Relaxed structures: Ba2MgCu3As4

One point defect at a time was put into Ba2MgCu3As4: As-on-Cu antisite (4-fold site); As vacancy (site 3 of 3); C interstitial. The perfect cell has 30 atoms. Its lattice was held, and the atoms relaxed.

Ba2MgCu3As4 (P-4m2), relaxed in r2SCAN:
{"group": "P-4m2", "cell": {"a": 4.474, "c": 10.469}, "sites": [["As", "1c", 0.5, 0.5, 0.5], ["As", "1d", 0, 0, 0.5], ["As", "2g", 0, 0.5, 0.1392], ["Ba", "2g", 0, 0.5, 0.7406], ["Cu", "1b", 0.5, 0.5, 0], ["Cu", "2g", 0, 0.5, 0.389], ["Mg", "1a", 0, 0, 0]]}

Ba2MgCu3As4 (P-4m2), relaxed in PBEsol:
{"group": "P-4m2", "cell": {"a": 4.422, "c": 10.331}, "sites": [["As", "1c", 0.5, 0.5, 0.5], ["As", "1d", 0, 0, 0.5], ["As", "2g", 0, 0.5, 0.141], ["Ba", "2g", 0, 0.5, 0.7405], ["Cu", "1b", 0.5, 0.5, 0], ["Cu", "2g", 0, 0.5, 0.3863], ["Mg", "1a", 0, 0, 0]]}

A neutral As-on-Cu antisite (4-fold site) in Ba2MgCu3As4 (P-4m2), 30-atom cell, relaxed in r2SCAN:
30
Lattice="4.4738 4.4738 0 -8.9476 4.4738 0 0 0 10.4691" pbc="T T T"
Cu -2.322 2.334 0.013
Mg -4.485 4.398 0.032
Cu -2.171 6.6 0.047
As -6.716 4.192 1.533
As -2.231 4.433 1.479
As 2.254 4.713 1.549
Ba 0.087 2.243 2.712
Ba -4.534 6.646 2.69
Ba -0.023 6.683 2.778
Cu -6.729 4.389 4.072
Cu -2.249 4.456 4.065
Cu 2.264 4.477 4.094
As -2.234 2.244 5.215
As -0.01 4.447 5.216
As -4.49 4.46 5.236
As -6.703 6.662 5.231
As -2.258 6.671 5.249
As -4.458 8.919 5.228
Cu -0.022 2.218 6.364
Cu -4.464 6.698 6.397
Cu -0.007 6.687 6.378
Ba -2.246 4.445 7.714
Ba -6.694 4.465 7.742
Ba 2.207 4.463 7.65
As -0.206 2.211 8.967
As -4.295 6.666 9.015
As -0.004 6.694 8.978
As 2.273 2.776 10.347
Mg -0.04 4.525 10.437
Mg -8.866 4.523 10.463

A neutral As-on-Cu antisite (4-fold site) in Ba2MgCu3As4 (P-4m2), 30-atom cell, relaxed in PBEsol:
30
Lattice="4.4221 4.4221 0 -8.8441 4.4221 0 0 0 10.3305" pbc="T T T"
Cu -2.297 2.292 0.008
Mg -4.434 4.363 0.027
Cu -2.14 6.527 0.037
As -6.637 4.153 1.526
As -2.208 4.384 1.474
As 2.225 4.648 1.534
Ba 0.073 2.218 2.682
Ba -4.475 6.577 2.666
Ba -0.016 6.608 2.74
Cu -6.647 4.351 4.003
Cu -2.221 4.409 3.987
Cu 2.233 4.423 4.02
As -2.208 2.22 5.149
As -4.433 4.411 5.168
As -0.008 4.4 5.151
As -6.627 6.593 5.163
As -2.228 6.598 5.177
As -4.41 8.821 5.161
Cu -0.019 2.195 6.309
Cu -4.413 6.622 6.34
Cu -0.004 6.613 6.319
Ba -6.616 4.415 7.634
Ba -2.217 4.4 7.613
Ba 2.182 4.411 7.555
As -0.201 2.192 8.828
As -0.002 6.623 8.84
As -4.24 6.596 8.868
As 2.231 2.658 10.196
Mg -8.777 4.467 10.328
Mg -0.033 4.473 10.308

A neutral As vacancy (site 3 of 3) in Ba2MgCu3As4 (P-4m2), 30-atom cell, relaxed in r2SCAN:
29
Lattice="4.4738 4.4738 0 -8.9476 4.4738 0 0 0 10.4691" pbc="T T T"
Mg -4.474 4.474 0.007
Cu -2.358 2.224 0.15
Cu -6.589 6.724 0.15
As -2.235 4.447 1.45
As -6.713 4.5 1.45
As 2.237 4.474 1.459
Ba 0 2.237 2.737
Ba -4.437 6.726 2.73
Ba -0.036 6.695 2.73
Cu -6.693 4.481 4.092
Cu -2.254 4.467 4.092
Cu 2.237 4.474 4.095
As -2.282 2.242 5.227
As -4.474 4.474 5.245
As -0.02 4.505 5.23
As -6.665 6.706 5.227
As -2.237 6.711 5.244
As -4.454 8.916 5.23
Cu 0 2.237 6.064
Cu -4.455 6.704 6.423
Cu -0.019 6.717 6.423
Ba -6.684 4.469 7.728
Ba -2.263 4.479 7.728
Ba 2.237 4.474 7.68
As 0.02 6.629 9.049
As -4.493 6.792 9.049
Mg -0.001 0.225 10.445
Mg 0.001 4.249 10.445
Cu -2.237 6.711 10.464

A neutral As vacancy (site 3 of 3) in Ba2MgCu3As4 (P-4m2), 30-atom cell, relaxed in PBEsol:
29
Lattice="4.4221 4.4221 0 -8.8441 4.4221 0 0 0 10.3305" pbc="T T T"
Mg -4.422 4.422 0.005
Cu -2.356 2.198 0.151
Cu -6.488 6.647 0.151
As -6.643 4.446 1.444
As -2.201 4.398 1.444
As 2.211 4.422 1.451
Ba 0 2.211 2.715
Ba -0.039 6.612 2.682
Ba -4.383 6.654 2.682
Cu -6.616 4.43 4.002
Cu -2.229 4.414 4.002
Cu 2.211 4.422 4.01
As -2.258 2.216 5.159
As -4.422 4.422 5.174
As -0.021 4.453 5.163
As -6.587 6.628 5.159
As -2.211 6.633 5.173
As -4.401 8.813 5.163
Cu 0 2.211 6.058
Cu -4.402 6.627 6.372
Cu -0.02 6.639 6.372
Ba -6.6 4.417 7.63
Ba -2.245 4.427 7.63
Ba 2.211 4.422 7.576
As 0.013 6.531 8.926
As -4.435 6.736 8.926
Mg -0.004 0.318 10.268
Mg 0.004 4.104 10.268
Cu -2.211 6.633 10.327

A neutral C interstitial in Ba2MgCu3As4 (P-4m2), 30-atom cell, relaxed in r2SCAN:
31
Lattice="4.4738 4.4738 0 -8.9476 4.4738 0 0 0 10.4691" pbc="T T T"
Cu -1.86 2.543 0.057
Cu -6.724 6.467 0.055
C 2.177 5.287 0.564
As -2.177 4.558 1.412
As -6.77 4.387 1.485
As 2.193 3.935 1.806
Ba -4.397 2.206 2.708
Ba -0.166 2.06 2.794
Ba -4.39 6.582 2.79
Cu -6.726 4.433 4.083
Cu -2.209 4.443 4.1
Cu 2.224 4.354 4.235
As -4.481 4.441 5.242
As -2.241 6.682 5.244
As -2.272 2.213 5.274
As -0.014 4.457 5.263
As -6.714 6.627 5.292
As -4.472 8.891 5.298
Cu -0.001 2.244 6.401
Cu -4.492 6.674 6.439
Cu -0.038 6.711 6.39
Ba -6.751 4.461 7.755
Ba -2.265 4.498 7.759
Ba 2.245 4.545 7.797
As -4.615 2.313 8.908
As 0.121 2.318 8.991
As -4.525 6.735 9.067
Mg 0.124 4.608 10.392
Mg -0.096 0.055 10.457
Mg -4.499 4.463 10.455
Cu -2.243 6.734 10.466

A neutral C interstitial in Ba2MgCu3As4 (P-4m2), 30-atom cell, relaxed in PBEsol:
31
Lattice="4.4221 4.4221 0 -8.8441 4.4221 0 0 0 10.3305" pbc="T T T"
Mg -4.428 4.432 0.012
Cu -6.651 6.401 0.047
Cu -2.201 6.657 0.021
C 2.206 5.211 0.528
As -2.14 4.519 1.439
As -6.686 4.334 1.48
As 2.154 3.866 1.786
Ba -0.196 2.036 2.715
Ba -4.332 2.171 2.676
Ba -4.342 6.514 2.766
Cu -6.64 4.384 3.996
Cu -2.179 4.398 4.006
Cu 2.188 4.308 4.162
As -2.227 2.189 5.207
As -4.418 4.394 5.176
As -0.016 4.402 5.203
As -6.638 6.546 5.223
As -2.196 6.616 5.183
As -4.415 8.794 5.222
Cu -4.429 2.218 6.338
Cu 0.007 2.209 6.354
Cu -4.427 6.6 6.381
Ba -2.212 4.463 7.647
Ba -6.655 4.413 7.667
Ba 2.229 4.478 7.704
As -4.482 2.286 8.816
As 0.087 2.282 8.852
As -4.445 6.648 8.92
Cu -2.126 2.557 10.297
Mg 0.111 4.506 10.279
Mg 4.322 4.462 10.311
